Relaxed structures: K2ZrTaO6

Biaxial strain was applied to K2ZrTaO6 in the (001) plane. Positive strain is tensile. The atoms and the rest of the lattice relaxed, so that the only stress is the imposed one.

K2ZrTaO6 (Fm-3m), relaxed in PBEsol (Quantum ESPRESSO):
{"group": "Fm-3m", "cell": {"a": 8.154}, "sites": [["K", "8c", 0.25, 0.25, 0.25], ["O", "24e", 0, 0, 0.2563], ["Ta", "4b", 0, 0, 0.5], ["Zr", "4a", 0, 0, 0]]}

K2ZrTaO6 (Fm-3m), relaxed in LDA (our DFT code):
{"group": "Fm-3m", "cell": {"a": 8.081}, "sites": [["K", "8c", 0.25, 0.25, 0.25], ["O", "24e", 0, 0, 0.2563], ["Ta", "4b", 0, 0, 0.5], ["Zr", "4a", 0, 0, 0]]}

K2ZrTaO6 (Fm-3m), relaxed in HSE06 (our DFT code):
{"group": "Fm-3m", "cell": {"a": 8.162}, "sites": [["K", "8c", 0.25, 0.25, 0.25], ["O", "24e", 0, 0, 0.2567], ["Ta", "4b", 0, 0, 0.5], ["Zr", "4a", 0, 0, 0]]}

K2ZrTaO6 (Fm-3m), relaxed in HSEsol (our DFT code):
{"group": "Fm-3m", "cell": {"a": 8.106}, "sites": [["K", "8c", 0.25, 0.25, 0.25], ["O", "24e", 0, 0, 0.2566], ["Ta", "4b", 0, 0, 0.5], ["Zr", "4a", 0, 0, 0]]}

K2ZrTaO6 (Fm-3m), +0.75% biaxial strain in the (001) plane, relaxed in r2SCAN (our DFT code):
{"group": "I4/mmm", "cell": {"a": 5.823, "c": 8.151}, "sites": [["K", "4d", 0, 0.5, 0.25], ["O", "4e", 0, 0, 0.2566], ["O", "8h", 0.2428, 0.2428, 0.5], ["Ta", "2b", 0, 0, 0.5], ["Zr", "2a", 0, 0, 0]]}

K2ZrTaO6 (Fm-3m), +0.75% biaxial strain in the (001) plane, relaxed in PBEsol (Quantum ESPRESSO):
{"group": "I4/mmm", "cell": {"a": 5.809, "c": 8.132}, "sites": [["K", "4d", 0, 0.5, 0.25], ["O", "4e", 0, 0, 0.2561], ["O", "8h", 0.2434, 0.2434, 0.5], ["Ta", "2b", 0, 0, 0.5], ["Zr", "2a", 0, 0, 0]]}

K2ZrTaO6 (Fm-3m), +0.75% biaxial strain in the (001) plane, relaxed in LDA (our DFT code):
{"group": "I4/mmm", "cell": {"a": 5.757, "c": 8.061}, "sites": [["K", "4d", 0, 0.5, 0.25], ["O", "4e", 0, 0, 0.2561], ["O", "8h", 0.2434, 0.2434, 0.5], ["Ta", "2b", 0, 0, 0.5], ["Zr", "2a", 0, 0, 0]]}

K2ZrTaO6 (Fm-3m), +0.75% biaxial strain in the (001) plane, relaxed in HSE06 (our DFT code):
{"group": "I4/mmm", "cell": {"a": 5.815, "c": 8.139}, "sites": [["K", "4d", 0, 0.5, 0.25], ["O", "4e", 0, 0, 0.2565], ["O", "8h", 0.2429, 0.2429, 0.5], ["Ta", "2b", 0, 0, 0.5], ["Zr", "2a", 0, 0, 0]]}

K2ZrTaO6 (Fm-3m), +0.75% biaxial strain in the (001) plane, relaxed in HSEsol (our DFT code):
{"group": "I4/mmm", "cell": {"a": 5.775, "c": 8.084}, "sites": [["K", "4d", 0, 0.5, 0.25], ["O", "4e", 0, 0, 0.2564], ["O", "8h", 0.2431, 0.2431, 0.5], ["Ta", "2b", 0, 0, 0.5], ["Zr", "2a", 0, 0, 0]]}

K2ZrTaO6 (Fm-3m), +1.5% biaxial strain in the (001) plane, relaxed in r2SCAN (our DFT code):
{"group": "I4/mmm", "cell": {"a": 5.866, "c": 8.129}, "sites": [["K", "4d", 0, 0.5, 0.25], ["O", "4e", 0, 0, 0.2564], ["O", "8h", 0.2424, 0.2424, 0.5], ["Ta", "2b", 0, 0, 0.5], ["Zr", "2a", 0, 0, 0]]}

K2ZrTaO6 (Fm-3m), +1.5% biaxial strain in the (001) plane, relaxed in PBEsol (Quantum ESPRESSO):
{"group": "I4/mmm", "cell": {"a": 5.852, "c": 8.112}, "sites": [["K", "4d", 0, 0.5, 0.25], ["O", "4e", 0, 0, 0.2559], ["O", "8h", 0.243, 0.243, 0.5], ["Ta", "2b", 0, 0, 0.5], ["Zr", "2a", 0, 0, 0]]}

K2ZrTaO6 (Fm-3m), +1.5% biaxial strain in the (001) plane, relaxed in LDA (our DFT code):
{"group": "I4/mmm", "cell": {"a": 5.8, "c": 8.041}, "sites": [["K", "4d", 0, 0.5, 0.25], ["O", "4e", 0, 0, 0.256], ["O", "8h", 0.243, 0.243, 0.5], ["Ta", "2b", 0, 0, 0.5], ["Zr", "2a", 0, 0, 0]]}

K2ZrTaO6 (Fm-3m), +1.5% biaxial strain in the (001) plane, relaxed in HSE06 (our DFT code):
{"group": "I4/mmm", "cell": {"a": 5.858, "c": 8.116}, "sites": [["K", "4d", 0, 0.5, 0.25], ["O", "4e", 0, 0, 0.2563], ["O", "8h", 0.2425, 0.2425, 0.5], ["Ta", "2b", 0, 0, 0.5], ["Zr", "2a", 0, 0, 0]]}

K2ZrTaO6 (Fm-3m), +1.5% biaxial strain in the (001) plane, relaxed in HSEsol (our DFT code):
{"group": "I4/mmm", "cell": {"a": 5.818, "c": 8.063}, "sites": [["K", "4d", 0, 0.5, 0.25], ["O", "4e", 0, 0, 0.2562], ["O", "8h", 0.2427, 0.2427, 0.5], ["Ta", "2b", 0, 0, 0.5], ["Zr", "2a", 0, 0, 0]]}

K2ZrTaO6 (Fm-3m), +2.25% biaxial strain in the (001) plane, relaxed in r2SCAN (our DFT code):
{"group": "I4/mmm", "cell": {"a": 5.91, "c": 8.108}, "sites": [["K", "4d", 0, 0.5, 0.25], ["O", "4e", 0, 0, 0.2562], ["O", "8h", 0.242, 0.242, 0.5], ["Ta", "2b", 0, 0, 0.5], ["Zr", "2a", 0, 0, 0]]}

K2ZrTaO6 (Fm-3m), +2.25% biaxial strain in the (001) plane, relaxed in PBEsol (Quantum ESPRESSO):
{"group": "I4/mmm", "cell": {"a": 5.895, "c": 8.092}, "sites": [["K", "4d", 0, 0.5, 0.25], ["O", "4e", 0, 0, 0.2557], ["O", "8h", 0.2426, 0.2426, 0.5], ["Ta", "2b", 0, 0, 0.5], ["Zr", "2a", 0, 0, 0]]}

K2ZrTaO6 (Fm-3m), +2.25% biaxial strain in the (001) plane, relaxed in LDA (our DFT code):
{"group": "I4/mmm", "cell": {"a": 5.843, "c": 8.022}, "sites": [["K", "4d", 0, 0.5, 0.25], ["O", "4e", 0, 0, 0.2558], ["O", "8h", 0.2427, 0.2427, 0.5], ["Ta", "2b", 0, 0, 0.5], ["Zr", "2a", 0, 0, 0]]}

K2ZrTaO6 (Fm-3m), +2.25% biaxial strain in the (001) plane, relaxed in HSE06 (our DFT code):
{"group": "I4/mmm", "cell": {"a": 5.901, "c": 8.095}, "sites": [["K", "4d", 0, 0.5, 0.25], ["O", "4e", 0, 0, 0.2561], ["O", "8h", 0.2421, 0.2421, 0.5], ["Ta", "2b", 0, 0, 0.5], ["Zr", "2a", 0, 0, 0]]}

K2ZrTaO6 (Fm-3m), +2.25% biaxial strain in the (001) plane, relaxed in HSEsol (our DFT code):
{"group": "I4/mmm", "cell": {"a": 5.861, "c": 8.043}, "sites": [["K", "4d", 0, 0.5, 0.25], ["O", "4e", 0, 0, 0.256], ["O", "8h", 0.2423, 0.2423, 0.5], ["Ta", "2b", 0, 0, 0.5], ["Zr", "2a", 0, 0, 0]]}

K2ZrTaO6 (Fm-3m), +2.25% biaxial strain in the (001) plane, other dimensions held, relaxed in r2SCAN (our DFT code):
{"group": "I4/mmm", "cell": {"a": 5.91, "c": 8.174}, "sites": [["K", "4d", 0, 0.5, 0.25], ["O", "4e", 0, 0, 0.2566], ["O", "8h", 0.2421, 0.2421, 0.5], ["Ta", "2b", 0, 0, 0.5], ["Zr", "2a", 0, 0, 0]]}

K2ZrTaO6 (Fm-3m), +2.25% biaxial strain in the (001) plane, other dimensions held, relaxed in PBEsol (Quantum ESPRESSO):
{"group": "I4/mmm", "cell": {"a": 5.895, "c": 8.154}, "sites": [["K", "4d", 0, 0.5, 0.25], ["O", "4e", 0, 0, 0.2561], ["O", "8h", 0.2426, 0.2426, 0.5], ["Ta", "2b", 0, 0, 0.5], ["Zr", "2a", 0, 0, 0]]}

K2ZrTaO6 (Fm-3m), +2.25% biaxial strain in the (001) plane, other dimensions held, relaxed in LDA (our DFT code):
{"group": "I4/mmm", "cell": {"a": 5.843, "c": 8.082}, "sites": [["K", "4d", 0, 0.5, 0.25], ["O", "4e", 0, 0, 0.2561], ["O", "8h", 0.2427, 0.2427, 0.5], ["Ta", "2b", 0, 0, 0.5], ["Zr", "2a", 0, 0, 0]]}

K2ZrTaO6 (Fm-3m), +2.25% biaxial strain in the (001) plane, other dimensions held, relaxed in HSE06 (our DFT code):
{"group": "I4/mmm", "cell": {"a": 5.901, "c": 8.162}, "sites": [["K", "4d", 0, 0.5, 0.25], ["O", "4e", 0, 0, 0.2565], ["O", "8h", 0.2421, 0.2421, 0.5], ["Ta", "2b", 0, 0, 0.5], ["Zr", "2a", 0, 0, 0]]}

K2ZrTaO6 (Fm-3m), +2.25% biaxial strain in the (001) plane, other dimensions held, relaxed in HSEsol (our DFT code):
{"group": "I4/mmm", "cell": {"a": 5.861, "c": 8.106}, "sites": [["K", "4d", 0, 0.5, 0.25], ["O", "4e", 0, 0, 0.2564], ["O", "8h", 0.2423, 0.2423, 0.5], ["Ta", "2b", 0, 0, 0.5], ["Zr", "2a", 0, 0, 0]]}
